Ag4SiGeSe6 (Cm)

This crystal was derived from Ag2GeS3 (Imm2) by replacing 50% of the Ge by Si in an ordered pattern, then replacing S by Se.

Method
r2SCAN: meta-GGA DFT (our DFT code), gave the structure
HSE06: hybrid DFT (VASP), at the r2SCAN geometry
PBEsol: plane-wave DFT (our DFT code), relaxed for itself
MACE-MPA-0: machine-learned potential, relaxed for itself

Computing times, on virtual CPUs of a shared AMD EPYC server
Method | k-points | One run
r2SCAN (our DFT code) | 6×6×5 | 3 min on 2 CPUs
PBEsol (our DFT code) | 6×6×5 | 3.8 min on 1 CPU
SCAN+rVV10 (VASP) | 6×6×5 | not given
revTPSS (VASP) | 6×6×5 | not given
HSE06 (VASP) | 3×3×3 | not given
MACE-MPA-0 | n/a | under 1 s on 1 CPU
One run is the wall time to compute the 12-atom cell from scratch, at fixed geometry with those k-points, plus any analysis of its bands, orbitals and charges, which differs between methods.

Structure
The crystal is monoclinic, Cm (No. 8), with a = 7.402 Å, b = 12.210 Å, c = 7.404 Å, β = 115.2°. Its sites are Se 2a (0.345, 0, 0.138), 2a (0.862, 0, 0.656), 4b (0.390, 0.3448, 0.109), 4b (0.388, 0.1631, 0.613); Si 2a (0.986, 0, 0.015); Ge 2a (0.483, 0, 0.517); Ag 4b (0.002, 0.1541, 0.498), 4b (0.500, 0.1584, 0.000). Si has 4 Se at 2.24 to 2.42 Å; Ag has 4 Se at 2.62 to 2.66 Å; Ge has 4 Se at 2.32 to 2.55 Å.

Properties
Band gap (eV): r2SCAN gives 0.00, HSE06 gives 0.23, PBEsol gives 0.00
Formation energy (eV/atom): r2SCAN gives −0.253, PBEsol gives −0.169, MACE-MPA-0 gives −0.226
Volume per atom (Å³): r2SCAN gives 25.23, PBEsol gives 24.54, MACE-MPA-0 gives 26.20
Bulk modulus (GPa): PBEsol gives 56, MACE-MPA-0 gives 39
Shear modulus (GPa): PBEsol gives 14, MACE-MPA-0 gives 10
Debye temperature from elasticity (K): PBEsol gives 179, MACE-MPA-0 gives 153

It has no band gap in r2SCAN.

Stability
At 0 K, r2SCAN finds no imaginary vibration at the zone centre.